Computed properties of Ba4SrTe5 (I4/mmm)

The starting structure is a calculated one from the Alexandria database (agm006100915).

The geometry is from HSE06 (our DFT code, 420 eV cutoff) under symmetry constraints. Single-point runs followed with rSCAN (VASP). Values from r2SCAN (our DFT code) and the machine-learned potential PET-OMat-S follow a separate relaxation.

Computing times, on virtual CPUs of a shared AMD EPYC server
Method | k-points | One run
HSE06 (our DFT code) | 3×3×3 | 77 s on 2 CPUs
r2SCAN (our DFT code) | 5×5×5 | 1.7 min on 1 CPU
rSCAN (VASP) | 5×5×5 | not given
DD-RSH-CAM (our DFT code) | 3×3×3 | 84 s on 2 CPUs
PET-OMat-S | n/a | under 1 s on 1 CPU
One run is the wall time to compute the 10-atom cell from scratch, at fixed geometry with those k-points, plus any analysis of its bands, orbitals and charges, which differs between methods. One run of DD-RSH-CAM (our DFT code) leaves out the run for its permittivity. Semilocal runs correct the energies, forces and stresses of HSE06 (our DFT code) for a coarse k-mesh, and a single run's time leaves them out.

Spin-orbit coupling is left out of the properties listed below, though the crystal holds Te. The HSE06 k-mesh is coarse, which can put its gap about 0.05 eV off.

Band gap (eV): HSE06 gives 2.32, r2SCAN gives 1.99, rSCAN gives 1.93
Formation energy (eV/atom): HSE06 gives −2.022, r2SCAN gives −2.096, PET-OMat-S gives −1.778
Volume per atom (Å³): HSE06 gives 42.54, r2SCAN gives 42.86, PET-OMat-S gives 43.34
Bulk modulus (GPa): PET-OMat-S gives 28
Harmonic-mean hole mass (m_e): r2SCAN gives 0.43
Shear modulus (GPa): PET-OMat-S gives 17
Debye temperature from elasticity (K): PET-OMat-S gives 174

In HSE06 the gap is nearly direct.

At 0 K, HSE06 finds no imaginary vibration at the zone centre.

data_Ba4SrTe5
_symmetry_space_group_name_H-M 'I4/mmm'
_symmetry_Int_Tables_number 139
_cell_length_a 4.94
_cell_length_b 4.94
_cell_length_c 34.866
_cell_angle_alpha 90
_cell_angle_beta 90
_cell_angle_gamma 90
loop_
_atom_site_label
_atom_site_fract_x
_atom_site_fract_y
_atom_site_fract_z
Sr1 0 0 0
Te1 0 0 0.5
Te2 0 0 0.0973
Te3 0 0 0.3002
Ba1 0 0 0.1991
Ba2 0 0 0.4014

Ba has 6 Te at 3.44 to 3.55 Å; Sr has 6 Te at 3.39 to 3.49 Å.